Relaxed structures: ScInN2

One point defect at a time was put into ScInN2: N vacancy (next to 4 In and 2 Sc); Sc vacancy; O interstitial. The perfect cell has 32 atoms. Its lattice was held, and the atoms relaxed.

A neutral N vacancy (next to 4 In and 2 Sc) in ScInN2 (P4/mmm), 32-atom cell, relaxed in PBEsol:
{"group": "I4/mmm", "cell": {"a": 9.098, "c": 9.204}, "sites": [["In", "8i", 0, 0.2534, 0], ["In", "8j", 0, 0.2457, 0.5], ["N", "2a", 0, 0, 0], ["N", "4c", 0, 0.5, 0], ["N", "8h", 0.2491, 0.2491, 0], ["N", "16n", 0, 0.2478, 0.2514], ["Sc", "4d", 0, 0.5, 0.25], ["Sc", "4e", 0, 0, 0.2347], ["Sc", "8f", 0.25, 0.25, 0.25]]}

A neutral O interstitial in ScInN2 (P4/mmm), 32-atom cell, relaxed in PBEsol:
33
Lattice="-4.6021 -4.5491 4.5491 -4.6021 4.5491 -4.5491 4.6021 -4.5491 -4.5491" pbc="T T T"
In -2.107 -0.053 -6.808
N 0.039 -0.07 -6.827
N -2.357 -0.07 -4.584
In -2.311 2.203 -4.552
In -2.313 -2.332 -4.546
N -0.006 -2.342 -4.549
In 2.291 -2.339 -4.537
Sc -4.611 -0.041 -4.457
Sc 0.036 -0.043 -4.532
N -4.605 2.269 -4.487
O 0.507 -5.13 -2.769
In -2.415 -4.613 -2.268
N 2.247 -2.378 -2.275
N -2.349 -2.286 -2.266
N -4.606 -0.067 -2.256
In -2.313 -0.062 -2.272
N -0.005 -0.051 -2.275
N -6.831 2.169 -2.26
Sc -4.624 2.215 -2.278
N -2.281 2.202 -2.277
Sc -4.566 -2.322 -2.246
Sc -0.006 -2.242 -2.249
N -0.346 -4.308 -1.986
N -4.633 -2.43 -0.086
Sc -4.666 -0.007 -0.093
N -0.007 -6.889 -0.003
In -2.331 -2.319 0.025
N -6.884 -0.071 -0.003
N -2.232 -0.053 -0.034
Sc -0.02 -0.075 0.015
N -2.349 -4.61 0.057
In -2.309 -4.616 2.283
Sc -4.67 -2.455 2.335
